Relaxed structures: ZnSnPAs

One point defect at a time was put into ZnSnPAs: As vacancy; Sn-on-As antisite; Sn vacancy. The perfect cell has 36 atoms. Its lattice was held, and the atoms relaxed.

A neutral As vacancy in ZnSnPAs (P3m1), 36-atom cell, relaxed in PBEsol (VASP):
{"group": "R3m", "cell": {"a": 12.1, "c": 20.111}, "sites": [["As", "3a", 0, 0, 0.2297], ["As", "3a", 0, 0, 0.5625], ["As", "18c", 0.0071, 0.3381, 0.5624], ["P", "9b", 0.2206, 0.1103, 0.0768], ["P", "9b", 0.2217, 0.4434, 0.4133], ["P", "9b", 0.2222, 0.4444, 0.079], ["Sn", "9b", 0.1905, 0.0953, 0.9528], ["Sn", "9b", 0.2212, 0.4424, 0.9551], ["Sn", "9b", 0.2215, 0.4429, 0.2892], ["Zn", "3a", 0, 0, 0.1038], ["Zn", "3a", 0, 0, 0.4332], ["Zn", "3a", 0, 0, 0.7529], ["Zn", "18c", 0.0001, 0.3307, 0.1001]]}

A neutral Sn-on-As antisite in ZnSnPAs (P3m1), 36-atom cell, relaxed in PBEsol (VASP):
{"group": "R3m", "cell": {"a": 12.1, "c": 20.111}, "sites": [["As", "3a", 0, 0, 0.2288], ["As", "3a", 0, 0, 0.5607], ["As", "18c", 0.0033, 0.3347, 0.5616], ["P", "9b", 0.2212, 0.4425, 0.7492], ["P", "9b", 0.2218, 0.4435, 0.4093], ["P", "9b", 0.2221, 0.4443, 0.0789], ["Sn", "3a", 0, 0, 0.8846], ["Sn", "9b", 0.221, 0.4419, 0.2865], ["Sn", "9b", 0.2214, 0.4428, 0.9551], ["Sn", "9b", 0.2214, 0.1107, 0.9594], ["Zn", "3a", 0, 0, 0.1008], ["Zn", "3a", 0, 0, 0.432], ["Zn", "3a", 0, 0, 0.7558], ["Zn", "18c", 0.0001, 0.3341, 0.1003]]}

A neutral Sn vacancy in ZnSnPAs (P3m1), 36-atom cell, spin-polarized, relaxed in PBEsol (VASP):
{"group": "R3m", "cell": {"a": 12.1, "c": 20.111}, "sites": [["As", "9b", 0.0929, 0.1858, 0.1232], ["As", "9b", 0.1091, 0.5546, 0.1154], ["As", "9b", 0.1108, 0.2216, 0.7827], ["P", "3a", 0, 0, 0.3023], ["P", "3a", 0, 0, 0.631], ["P", "3a", 0, 0, 0.9682], ["P", "18c", 0.0006, 0.3346, 0.6325], ["Sn", "3a", 0, 0, 0.507], ["Sn", "3a", 0, 0, 0.8453], ["Sn", "18c", 0.0028, 0.3255, 0.1745], ["Zn", "9b", 0.1104, 0.2207, 0.3204], ["Zn", "9b", 0.1106, 0.5553, 0.6633], ["Zn", "9b", 0.1106, 0.5553, 0.3206]]}
